Relaxed structures: PtNi3Si4

One point defect at a time was put into PtNi3Si4: Si vacancy (6-fold site); Ni vacancy (11-fold site); O interstitial. The perfect cell has 32 atoms. Its lattice was held, and the atoms relaxed.

PtNi3Si4 (Amm2), relaxed in PBEsol:
{"group": "Amm2", "cell": {"a": 3.341, "b": 6.079, "c": 9.523}, "sites": [["Ni", "2a", 0, 0, 0.8304], ["Ni", "4e", 0.5, 0.2377, 0.6677], ["Pt", "2a", 0, 0, 0.3273], ["Si", "2a", 0, 0, 0.0752], ["Si", "2a", 0, 0, 0.5851], ["Si", "4e", 0.5, 0.2359, 0.9233]]}

A neutral Si vacancy (6-fold site) in PtNi3Si4 (Amm2), 32-atom cell, relaxed in PBEsol:
{"group": "Cmm2", "cell": {"a": 6.683, "b": 12.158, "c": 9.523}, "sites": [["Ni", "2a", 0, 0, 0.1682], ["Ni", "2b", 0, 0.5, 0.1703], ["Ni", "4e", 0, 0.2563, 0.6681], ["Ni", "8f", 0.2382, 0.3787, 0.3317], ["Ni", "8f", 0.249, 0.3667, 0.8335], ["Pt", "2a", 0, 0, 0.6788], ["Pt", "2b", 0, 0.5, 0.6753], ["Pt", "4e", 0, 0.2437, 0.1704], ["Si", "2a", 0, 0, 0.9263], ["Si", "2b", 0, 0.5, 0.4165], ["Si", "2b", 0, 0.5, 0.9253], ["Si", "4e", 0, 0.2447, 0.4232], ["Si", "4e", 0, 0.2496, 0.915], ["Si", "8f", 0.2391, 0.1262, 0.5728], ["Si", "8f", 0.2484, 0.383, 0.0798]]}

A neutral Ni vacancy (11-fold site) in PtNi3Si4 (Amm2), 32-atom cell, relaxed in PBEsol:
31
Lattice="-6.6829 0 0 3.3414 -6.0789 0 0 0 9.5229" pbc="T T T"
Si -1.671 -4.658 0.731
Si 1.671 -4.643 0.73
Si -1.671 -1.451 0.742
Si -5.012 -1.42 0.761
Ni 0.02 -6.053 1.615
Ni 3.322 -6.053 1.615
Pt -3.33 -3.087 1.654
Pt -0.011 -3.087 1.654
Ni -5.012 -1.429 3.139
Ni 1.671 -4.64 3.193
Ni -1.671 -1.453 3.171
Si -3.286 -6.028 3.935
Si -0.055 -6.028 3.935
Si -3.332 -3.056 4.051
Si -0.01 -3.056 4.051
Si -1.671 -4.463 5.394
Si 1.671 -4.477 5.527
Si -5.012 -1.654 5.478
Si -1.671 -1.542 5.482
Ni -3.324 -3.021 6.387
Ni -0.018 -3.021 6.387
Pt -6.651 -0.006 6.408
Pt -3.373 -0.006 6.408
Ni -1.671 -4.484 7.915
Ni 1.671 -4.484 7.923
Ni -1.671 -1.603 7.924
Ni -5.012 -1.605 7.955
Si -3.33 -3.047 8.717
Si -0.011 -3.047 8.717
Si -3.343 -0.015 8.802
Si 0.001 -0.015 8.802

A neutral O interstitial in PtNi3Si4 (Amm2), 32-atom cell, relaxed in PBEsol:
33
Lattice="-6.6829 0 0 3.3414 -6.0789 0 0 0 9.5229" pbc="T T T"
Si 1.717 -4.577 0.732
Si -1.63 -4.7 0.75
Si -4.967 -1.426 0.751
Si -1.652 -1.437 0.763
Ni 0.151 -5.944 1.584
Pt -3.248 -3.135 1.633
Pt 0.01 -3.042 1.691
Ni -0.009 -0.007 1.666
Ni -4.559 -1.307 2.878
Ni -1.683 -4.74 3.201
Ni 1.712 -4.528 3.223
Ni -1.712 -1.45 3.181
Si 0.132 -5.971 3.978
Si -0.063 -0.034 4.003
Si -3.235 -3.088 4.055
Si -0.112 -3.078 4.088
O -5.681 -1.605 4.317
Si -1.708 -4.566 5.504
Si 1.638 -4.413 5.515
Si -1.674 -1.609 5.54
Si -5.047 -1.684 5.889
Ni -3.323 -3.06 6.403
Pt -3.366 -0.021 6.426
Pt 3.276 -6.023 6.482
Ni -0.096 -3.142 6.468
Ni -1.683 -4.524 7.967
Ni 1.658 -4.438 7.952
Ni -1.667 -1.589 7.955
Ni -5.018 -1.578 8.056
Si -3.298 -3.044 8.742
Si 0.066 -6.057 8.828
Si -0.032 -3.054 8.772
Si 3.334 -6.076 8.866
